Crystal record: ReCoGe2 (P21)

ReCoGe2 was modelled from ReCoSi2 (P21; itself made from CoSi by substitution) by replacing Si by Ge.

How was it computed?
VASP relaxed the cell in PBEsol, with PBE PAW potentials (Co, Ge_d, Re), a 500 eV cutoff, Gaussian smearing of 0.1 eV. A copy was also relaxed with the machine-learned potential PET-OMat-S.

Computing times, on virtual CPUs of a shared server
Method | k-points | One run
PBEsol (VASP) | 8×8×8 | 3.6 min on 6 CPUs
TPSS (VASP) | 8×8×8 | 5.8 min on 16 CPUs
PET-OMat-S | n/a | under 1 s on 1 CPU
One run is the wall time to compute the 8-atom cell from scratch, at fixed geometry with those k-points, plus any analysis of its bands, orbitals and charges, which differs between methods.

The density of states is a broadened average over interpolated bands, and can be 20% or more from the value at the Fermi level itself. The orbitals' densities at the program's own Fermi level add up to more than the PBEsol density of states. Two such values in three are over 10% too low, and some by half. The properties listed below are for a state with no moment on Co.

Where are the atoms?
{"space_group": "P21 (No. 4)", "abc_angstrom": [4.798, 4.681, 4.813], "angles": [90, 91.24, 90], "sites": [["Ge", "2a", 0.3242, 0.8419, 0.0766], ["Ge", "2a", 0.133, 0.1602, 0.5948], ["Co", "2a", 0.136, 0.3666, 0.1165], ["Re", "2a", 0.6176, 0.1313, 0.3926]]}

What does the calculation predict?
Property | Method and value
Formation energy (eV/atom) | PBEsol gives −0.072, PET-OMat-S gives 0.003
Volume per atom (Å³) | PBEsol gives 13.51, PET-OMat-S gives 14.08
Bulk modulus (GPa) | PET-OMat-S gives 169
Density of states at E_F (states/eV per atom) | PBEsol gives 0.43

It has no band gap in PBEsol, and the states at the Fermi level are mainly Co d and Re d.

What is known of its stability?
At 0 K, PET-OMat-S finds no imaginary vibration in a supercell of 64 atoms.